Computed properties of Ba2Ca2HfTi3O12 (P-4)

This crystal was built from SrCaTi2O6 (I-42m; itself made from SrTiO3 by substitution) by replacing Sr by Ba, then replacing 25% of the Ti by Hf in an ordered pattern.

VASP relaxed the cell in LDA, with PBE PAW potentials (O, Ca_sv, Ti_sv, Ba_sv, Hf_pv), a 520 eV cutoff, Gaussian smearing of 0.02 eV. That geometry also served for local-orbital PBE+U (SIESTA; U = 3.5 eV on Ti 3d) and r2SCAN (VASP). A copy was also relaxed with the machine-learned potential MACE-MPA-0.

Computing times, on virtual CPUs of a shared server
Method | k-points | One run
LDA (VASP) | 4×4×3 | not given
PBE+U (SIESTA) | 4×4×3 | 3.2 min on 4 CPUs
r2SCAN (VASP) | 4×4×3 | not given
MACE-MPA-0 | n/a | under 1 s on 1 CPU
One run is the wall time to compute the 20-atom cell from scratch, at fixed geometry with those k-points, plus any analysis of its bands, orbitals and charges, which differs between methods.

A machine-learned potential finds that this structure, once disturbed, distorts and gains at least 10 meV per atom.

Tetragonal, P-4 (No. 81), with a = 5.499 Å, c = 7.944 Å
O 4h (0.308, 0.206, 0.474), 4h (0.719, 0.219, 0.014), 2e (0, 0, 0.243), 2f (1/2, 1/2, 0.247)
Ca 2g (1/2, 0, 0.238)
Hf 1b (0, 0, 1/2)
Ti 1c (1/2, 1/2, 0), 1d (1/2, 1/2, 1/2), 1a (0, 0, 0)
Ba 2g (0, 1/2, 0.247)

Ca has 4 O at 2.44 to 2.46 Å; Hf has 6 O at 2.05 Å; Ti has 6 O at 1.93 to 2.01 Å.

Property | Method and value
Band gap (eV) | LDA gives 1.99, PBE+U gives 2.56, r2SCAN gives 2.47
Formation energy (eV/atom) | LDA gives −3.572, MACE-MPA-0 gives −3.282
Volume per atom (Å³) | LDA gives 12.01, MACE-MPA-0 gives 12.77
Harmonic-mean hole mass (m_e) | LDA gives 1.20

In LDA the gap is direct in this ordered cell; the valence edge is mainly O p; the conduction edge is mainly Ti d.

At 0 K, MACE-MPA-0 finds it unstable, with imaginary vibration at the zone centre (down to 196i cm⁻¹).